Relaxed structures: ScHfSi

One point defect at a time was put into ScHfSi: Sc vacancy; Hf vacancy; Sc-on-Hf antisite. The perfect cell has 36 atoms. Its lattice was held, and the atoms relaxed.

A neutral Sc vacancy in ScHfSi (P63/mmc), 36-atom cell, relaxed in PBEsol (GPAW):
{"group": "P-62m", "cell": {"a": 8.074, "c": 11.475}, "sites": [["Hf", "6i", 0, 0.6686, 0.1262], ["Hf", "6i", 0, 0.7056, 0.3777], ["Sc", "1a", 0, 0, 0], ["Sc", "2c", "1/3", "2/3", 0], ["Sc", "2d", "1/3", "2/3", 0.5], ["Sc", "6i", 0, 0.3414, 0.249], ["Si", "2e", 0, 0, 0.2438], ["Si", "3f", 0, 0.3336, 0], ["Si", "3g", 0, 0.3251, 0.5], ["Si", "4h", "1/3", "2/3", 0.2494]]}

A neutral Hf vacancy in ScHfSi (P63/mmc), 36-atom cell, relaxed in PBEsol (GPAW):
{"group": "P-31m", "cell": {"a": 8.074, "c": 11.475}, "sites": [["Hf", "1b", 0, 0, 0.5], ["Hf", "2c", "1/3", "2/3", 0], ["Hf", "2d", "1/3", "2/3", 0.5], ["Hf", "2e", 0, 0, 0.2603], ["Hf", "4h", "1/3", "2/3", 0.2455], ["Sc", "6k", 0, 0.2954, 0.8869], ["Sc", "6k", 0, 0.3341, 0.376], ["Si", "6k", 0, 0.3314, 0.6276], ["Si", "6k", 0, 0.3656, 0.1276]]}
